Relaxed structures: Cu2HgSiS4

In Cu2HgSiS4, one Hg atom in 4 was replaced by As, Mo or Pb. All runs used one cell of 32 atoms, in which the atoms and the lattice relaxed.

As substituting for Hg in Cu2HgSiS4 (Pmn21), 1 in 4, spin-polarized, relaxed in r2SCAN:
32
Lattice="0 6.3079 6.2393 0 -6.3825 6.3162 7.7455 0.0373 -6.2778" pbc="T T T"
Cu 5.85 1.186 -3.122
S 3.867 -1.813 -1.005
S 6.042 1.028 -0.838
Cu 1.901 -1.148 0.018
Cu 5.794 -1.108 -0.009
Hg 3.912 2.195 0.048
S 0 2.044 2.149
S 5.434 -1.066 2.253
S 2.08 -1.025 2.324
S 5.665 5.321 2.285
S 3.838 -4.144 2.637
S 3.908 2.201 2.598
Si 3.778 -2.055 3.143
Si 3.968 4.29 3.105
Hg 0 -2.306 3.158
Cu 5.804 1.01 3.186
Cu 1.896 1.149 3.156
S 3.879 -1.85 5.273
S 1.703 0.991 5.439
S 1.718 -5.362 5.515
S 6.027 0.983 5.477
S 0 -2.246 5.717
S 0 4.028 5.758
Si 0 -4.316 6.243
Cu 5.845 -1.186 6.296
Cu 1.951 -1.145 6.269
Si 0 2.003 6.291
Hg 3.833 2.157 6.326
S 0 1.637 8.426
S 2.311 -1.103 8.531
As 0 -2.067 9.033
Cu 1.941 0.973 9.463

As substituting for Hg in Cu2HgSiS4 (Pmn21), 1 in 4, spin-polarized, relaxed in PBEsol:
32
Lattice="0 6.2586 6.1791 0 -6.3276 6.2501 7.6843 0.0345 -6.2146" pbc="T T T"
Cu 5.804 1.17 -3.099
S 3.834 -1.792 -0.97
S 5.974 1.009 -0.84
Cu 1.873 -1.144 0.013
Cu 5.745 -1.093 -0.003
Hg 3.871 2.182 0.046
S 5.394 -1.041 2.229
S 0 2.023 2.164
S 5.649 5.285 2.25
S 2.035 -1.008 2.285
S 3.808 -4.138 2.607
S 3.876 2.155 2.571
Si 3.734 -2.042 3.111
Cu 1.88 1.136 3.115
Si 3.95 4.251 3.075
Hg 0 -2.304 3.158
Cu 5.761 1.006 3.157
S 3.851 -1.826 5.245
S 1.71 0.975 5.375
S 5.965 0.964 5.418
S 1.72 -5.33 5.453
S 0 4.014 5.628
S 0 -2.196 5.686
Si 0 -4.279 6.195
Cu 5.811 -1.178 6.227
Cu 1.939 -1.128 6.212
Si 0 1.989 6.216
Hg 3.813 2.147 6.261
S 2.291 -1.076 8.443
S 0 1.618 8.355
As 0 -2.007 8.928
Cu 1.923 0.971 9.371

Mo substituting for Hg in Cu2HgSiS4 (Pmn21), 1 in 4, spin-polarized, relaxed in r2SCAN:
32
Lattice="0 6.4163 6.2094 0 -6.3653 6.1569 7.6777 -0.0255 -6.1832" pbc="T T T"
Cu 5.791 1.103 -3.108
S 3.873 -1.832 -0.971
S 5.969 0.997 -0.825
Cu 1.832 -1.18 -0.065
Cu 5.795 -1.121 0.095
Hg 3.856 2.191 0.057
S 2.088 -1.01 2.217
S 0 2.093 2.227
S 5.59 5.381 2.243
S 5.513 -1.073 2.332
S 3.803 -4.139 2.574
S 3.874 2.252 2.6
Hg 0 -2.188 3.15
Si 3.755 -2.051 3.088
Cu 1.887 1.128 3.075
Cu 5.807 1.075 3.105
Si 3.923 4.339 3.114
S 3.805 -1.807 5.213
S 0 4.135 5.318
S 1.695 -5.339 5.369
S 1.708 1.023 5.358
S 5.983 1.051 5.396
S 0 -2.238 5.696
Cu 5.845 -1.154 6.118
Si 0 2.094 6.083
Si 0 -4.33 6.207
Hg 3.822 2.216 6.24
Cu 1.883 -1.096 6.278
S 0 1.915 8.233
S 2.165 -1.048 8.515
Mo 0 -1.977 9.035
Cu 1.871 1.1 9.289

Mo substituting for Hg in Cu2HgSiS4 (Pmn21), 1 in 4, spin-polarized, relaxed in PBEsol:
32
Lattice="0 6.3777 6.163 0 -6.3212 6.1049 7.598 -0.0282 -6.1339" pbc="T T T"
Cu 5.733 1.09 -3.08
S 3.829 -1.809 -0.939
S 5.889 0.973 -0.821
Cu 1.804 -1.174 -0.068
Cu 5.74 -1.115 0.101
Hg 3.812 2.187 0.053
S 2.048 -0.985 2.185
S 0 2.093 2.246
S 5.55 5.364 2.214
S 5.49 -1.048 2.315
S 3.775 -4.131 2.548
S 3.823 2.219 2.577
Hg 0 -2.189 3.13
Si 3.716 -2.036 3.064
Cu 1.865 1.118 3.054
Cu 5.738 1.079 3.079
Si 3.882 4.314 3.093
S 3.769 -1.781 5.195
S 0 4.132 5.233
S 1.697 -5.322 5.312
S 1.709 1.001 5.313
S 5.901 1.027 5.341
S 0 -2.214 5.655
Si 0 2.087 6.03
Cu 5.794 -1.146 6.066
Si 0 -4.314 6.158
Cu 1.858 -1.086 6.235
Hg 3.786 2.215 6.187
S 0 1.898 8.187
S 2.108 -1.02 8.449
Mo 0 -1.969 8.949
Cu 1.86 1.107 9.213

Pb substituting for Hg in Cu2HgSiS4 (Pmn21), 1 in 4, relaxed in r2SCAN:
32
Lattice="0 6.3516 6.2288 0 -6.4375 6.3174 7.7953 0.0429 -6.2731" pbc="T T T"
Cu 5.853 1.165 -3.145
S 3.883 -1.839 -1.035
S 6.078 1.024 -0.857
Cu 5.845 -1.139 -0.06
Cu 1.943 -1.14 0.019
Hg 3.926 2.21 0.016
S 0 1.834 2.12
S 5.343 -0.929 2.166
S 2.06 -1.078 2.336
S 5.735 5.317 2.292
S 3.901 -4.141 2.607
S 3.894 2.254 2.563
Si 3.981 4.35 3.05
Si 3.814 -2.045 3.094
Cu 1.943 1.122 3.128
Hg 0 -2.329 3.212
Cu 5.81 1.109 3.179
S 3.913 -1.882 5.238
S 1.717 0.981 5.416
S 6.069 0.97 5.446
S 1.727 -5.425 5.491
S 0 -2.329 5.786
S 0 4.023 5.866
Cu 1.951 -1.182 6.214
Si 0 -4.425 6.304
Cu 5.852 -1.183 6.292
Si 0 1.942 6.289
Hg 3.87 2.167 6.289
S 2.452 -0.972 8.439
S 0 1.624 8.422
Pb 0 -1.977 9.412
Cu 1.986 1.066 9.452

Pb substituting for Hg in Cu2HgSiS4 (Pmn21), 1 in 4, relaxed in PBEsol:
32
Lattice="0 6.3043 6.1783 0 -6.3876 6.2641 7.7236 0.0416 -6.2212" pbc="T T T"
Cu 5.799 1.154 -3.121
S 3.847 -1.822 -1.003
S 6.003 1.006 -0.859
Cu 5.796 -1.127 -0.063
Cu 1.926 -1.132 0.02
Hg 3.887 2.202 0.018
S 5.297 -0.903 2.133
S 0 1.824 2.127
S 2.026 -1.055 2.309
S 5.698 5.291 2.266
S 3.859 2.208 2.541
S 3.864 -4.138 2.584
Si 3.946 4.31 3.024
Si 3.778 -2.036 3.067
Cu 1.925 1.112 3.1
Hg 0 -2.327 3.176
Cu 5.76 1.094 3.159
S 3.876 -1.864 5.218
S 1.73 -5.397 5.443
S 5.993 0.949 5.4
S 1.721 0.964 5.362
S 0 -2.288 5.724
S 0 4.017 5.82
Cu 1.927 -1.169 6.159
Cu 5.797 -1.174 6.241
Si 0 1.928 6.235
Hg 3.837 2.16 6.239
Si 0 -4.387 6.251
S 2.426 -0.944 8.354
S 0 1.602 8.375
Pb 0 -1.943 9.334
Cu 1.964 1.052 9.38
